Relaxed structures: ScAl2N3

One point defect at a time was put into ScAl2N3: N vacancy (site 6 of 6); Al vacancy (site 2 of 4); Sc-on-Al antisite (site 3 of 4). The perfect cell has 48 atoms. Its lattice was held, and the atoms relaxed.

ScAl2N3 (P3m1), relaxed in r2SCAN:
{"group": "P3m1", "cell": {"a": 3.233, "c": 15.499}, "sites": [["Al", "1b", "1/3", "2/3", 0.667], ["Al", "1c", "2/3", "1/3", 0.1671], ["Al", "1c", "2/3", "1/3", 0.5104], ["Al", "1c", "2/3", "1/3", 0.8237], ["N", "1b", "1/3", "2/3", 0.132], ["N", "1b", "1/3", "2/3", 0.475], ["N", "1b", "1/3", "2/3", 0.7897], ["N", "1c", "2/3", "1/3", 0.2884], ["N", "1c", "2/3", "1/3", 0.6329], ["N", "1c", "2/3", "1/3", 0.9451], ["Sc", "1b", "1/3", "2/3", 0.3359], ["Sc", "1b", "1/3", "2/3", 0.9928]]}

A neutral N vacancy (site 6 of 6) in ScAl2N3 (P3m1), 48-atom cell, spin-polarized, relaxed in r2SCAN:
{"group": "P3m1", "cell": {"a": 6.465, "c": 15.499}, "sites": [["Al", "1a", 0, 0, 0.6704], ["Al", "1c", "2/3", "1/3", 0.1671], ["Al", "1c", "2/3", "1/3", 0.5105], ["Al", "1c", "2/3", "1/3", 0.824], ["Al", "3d", 0.1661, 0.3322, 0.5107], ["Al", "3d", 0.1669, 0.3337, 0.1674], ["Al", "3d", 0.1705, 0.3409, 0.8227], ["Al", "3d", 0.5007, 0.0015, 0.6663], ["N", "1a", 0, 0, 0.1324], ["N", "1a", 0, 0, 0.4757], ["N", "1c", "2/3", "1/3", 0.2884], ["N", "1c", "2/3", "1/3", 0.6332], ["N", "1c", "2/3", "1/3", 0.9447], ["N", "3d", 0.0002, 0.5001, 0.1315], ["N", "3d", 0.0002, 0.5001, 0.4766], ["N", "3d", 0.1655, 0.3309, 0.9428], ["N", "3d", 0.1661, 0.3323, 0.6343], ["N", "3d", 0.167, 0.3339, 0.2884], ["N", "3d", 0.5007, 0.0014, 0.7888], ["Sc", "1a", 0, 0, 0.3355], ["Sc", "1a", 0, 0, 0.9935], ["Sc", "3d", 0, 0.5, 0.3362], ["Sc", "3d", 0.0001, 0.5, 0.9925]]}

A neutral N vacancy (site 6 of 6) in ScAl2N3 (P3m1), 48-atom cell, spin-polarized, relaxed in PBEsol:
{"group": "P3m1", "cell": {"a": 6.47, "c": 15.421}, "sites": [["Al", "1a", 0, 0, 0.6694], ["Al", "1c", "2/3", "1/3", 0.1668], ["Al", "1c", "2/3", "1/3", 0.5094], ["Al", "1c", "2/3", "1/3", 0.8243], ["Al", "3d", 0.1661, 0.3322, 0.5097], ["Al", "3d", 0.1669, 0.3339, 0.1672], ["Al", "3d", 0.17, 0.34, 0.8228], ["Al", "3d", 0.5008, 0.0016, 0.6658], ["N", "1a", 0, 0, 0.1326], ["N", "1a", 0, 0, 0.4753], ["N", "1c", "2/3", "1/3", 0.289], ["N", "1c", "2/3", "1/3", 0.6331], ["N", "1c", "2/3", "1/3", 0.946], ["N", "3d", 0.0002, 0.5001, 0.1314], ["N", "3d", 0.0002, 0.5001, 0.4763], ["N", "3d", 0.1653, 0.3305, 0.9438], ["N", "3d", 0.1661, 0.3322, 0.6344], ["N", "3d", 0.167, 0.334, 0.2891], ["N", "3d", 0.5008, 0.0016, 0.7893], ["Sc", "1a", 0, 0, 0.335], ["Sc", "1a", 0, 0, 0.994], ["Sc", "3d", 0.0003, 0.5001, 0.9926], ["Sc", "3d", 0.5, 0, 0.3358]]}

A neutral Al vacancy (site 2 of 4) in ScAl2N3 (P3m1), 48-atom cell, spin-polarized, relaxed in r2SCAN:
{"group": "P3m1", "cell": {"a": 6.465, "c": 15.499}, "sites": [["Al", "1a", 0, 0, 0.1673], ["Al", "1a", 0, 0, 0.824], ["Al", "1b", "1/3", "2/3", 0.6687], ["Al", "3d", 0.0006, 0.5003, 0.8242], ["Al", "3d", 0.0006, 0.5003, 0.1663], ["Al", "3d", 0.0045, 0.5023, 0.512], ["Al", "3d", 0.3395, 0.1697, 0.6669], ["N", "1a", 0, 0, 0.2883], ["N", "1a", 0, 0, 0.6464], ["N", "1a", 0, 0, 0.9448], ["N", "1b", "1/3", "2/3", 0.13], ["N", "1b", "1/3", "2/3", 0.4764], ["N", "1b", "1/3", "2/3", 0.7907], ["N", "3d", 0.0018, 0.5009, 0.6343], ["N", "3d", 0.0018, 0.5009, 0.2867], ["N", "3d", 0.333, 0.1665, 0.1311], ["N", "3d", 0.3336, 0.1668, 0.7897], ["N", "3d", 0.3786, 0.1893, 0.471], ["N", "3d", 0.5004, 0.0009, 0.9449], ["Sc", "1b", "1/3", "2/3", 0.3356], ["Sc", "1b", "1/3", "2/3", 0.9922], ["Sc", "3d", 0.3331, 0.1665, 0.9931], ["Sc", "3d", 0.3349, 0.1674, 0.3351]]}

A neutral Al vacancy (site 2 of 4) in ScAl2N3 (P3m1), 48-atom cell, spin-polarized, relaxed in PBEsol:
{"group": "P3m1", "cell": {"a": 6.47, "c": 15.421}, "sites": [["Al", "1a", 0, 0, 0.1668], ["Al", "1a", 0, 0, 0.8233], ["Al", "1b", "1/3", "2/3", 0.6685], ["Al", "3d", 0.0004, 0.5002, 0.1659], ["Al", "3d", 0.0007, 0.5004, 0.8241], ["Al", "3d", 0.0047, 0.5024, 0.5114], ["Al", "3d", 0.3376, 0.1688, 0.6661], ["N", "1a", 0, 0, 0.2887], ["N", "1a", 0, 0, 0.6472], ["N", "1a", 0, 0, 0.9455], ["N", "1b", "1/3", "2/3", 0.13], ["N", "1b", "1/3", "2/3", 0.4756], ["N", "1b", "1/3", "2/3", 0.7914], ["N", "3d", 0.0015, 0.5007, 0.2873], ["N", "3d", 0.002, 0.501, 0.6346], ["N", "3d", 0.333, 0.1665, 0.1309], ["N", "3d", 0.334, 0.167, 0.7905], ["N", "3d", 0.3782, 0.1891, 0.4705], ["N", "3d", 0.5004, 0.0009, 0.9459], ["Sc", "1b", "1/3", "2/3", 0.335], ["Sc", "1b", "1/3", "2/3", 0.9922], ["Sc", "3d", 0.3329, 0.1664, 0.993], ["Sc", "3d", 0.3347, 0.1674, 0.335]]}

A neutral Sc-on-Al antisite (site 3 of 4) in ScAl2N3 (P3m1), 48-atom cell, relaxed in r2SCAN:
{"group": "P3m1", "cell": {"a": 6.465, "c": 15.499}, "sites": [["Al", "1c", "2/3", "1/3", 0.1673], ["Al", "1c", "2/3", "1/3", 0.5089], ["Al", "1c", "2/3", "1/3", 0.8245], ["Al", "3d", 0.0028, 0.5014, 0.6672], ["Al", "3d", 0.1656, 0.3312, 0.1672], ["Al", "3d", 0.1677, 0.3354, 0.8258], ["Al", "3d", 0.1703, 0.3407, 0.5089], ["N", "1a", 0, 0, 0.1302], ["N", "1a", 0, 0, 0.4804], ["N", "1a", 0, 0, 0.7966], ["N", "1c", "2/3", "1/3", 0.2878], ["N", "1c", "2/3", "1/3", 0.6322], ["N", "1c", "2/3", "1/3", 0.946], ["N", "3d", 0.0002, 0.5001, 0.1333], ["N", "3d", 0.1645, 0.3291, 0.2884], ["N", "3d", 0.1685, 0.3369, 0.9468], ["N", "3d", 0.1781, 0.3562, 0.63], ["N", "3d", 0.5001, 0.0001, 0.7902], ["N", "3d", 0.5007, 0.0013, 0.472], ["Sc", "1a", 0, 0, 0.3394], ["Sc", "1a", 0, 0, 0.6612], ["Sc", "1a", 0, 0, 0.9908], ["Sc", "3d", 0.5001, 0.0002, 0.3338], ["Sc", "3d", 0.5002, 0.0005, 0.9947]]}

A neutral Sc-on-Al antisite (site 3 of 4) in ScAl2N3 (P3m1), 48-atom cell, relaxed in PBEsol:
{"group": "P3m1", "cell": {"a": 6.47, "c": 15.421}, "sites": [["Al", "1c", "2/3", "1/3", 0.1669], ["Al", "1c", "2/3", "1/3", 0.508], ["Al", "1c", "2/3", "1/3", 0.8249], ["Al", "3d", 0.0023, 0.5012, 0.6669], ["Al", "3d", 0.1656, 0.3311, 0.1669], ["Al", "3d", 0.1677, 0.3353, 0.8259], ["Al", "3d", 0.1702, 0.3404, 0.5081], ["N", "1a", 0, 0, 0.13], ["N", "1a", 0, 0, 0.4798], ["N", "1a", 0, 0, 0.7966], ["N", "1c", "2/3", "1/3", 0.2884], ["N", "1c", "2/3", "1/3", 0.6323], ["N", "1c", "2/3", "1/3", 0.9473], ["N", "3d", 0.0002, 0.5001, 0.1333], ["N", "3d", 0.1645, 0.3291, 0.289], ["N", "3d", 0.1684, 0.3368, 0.9479], ["N", "3d", 0.1775, 0.3551, 0.6302], ["N", "3d", 0.5001, 0.0002, 0.7908], ["N", "3d", 0.5007, 0.0014, 0.4714], ["Sc", "1a", 0, 0, 0.3391], ["Sc", "1a", 0, 0, 0.6609], ["Sc", "1a", 0, 0, 0.9908], ["Sc", "3d", 0.5001, 0.0002, 0.3333], ["Sc", "3d", 0.5002, 0.0004, 0.9947]]}
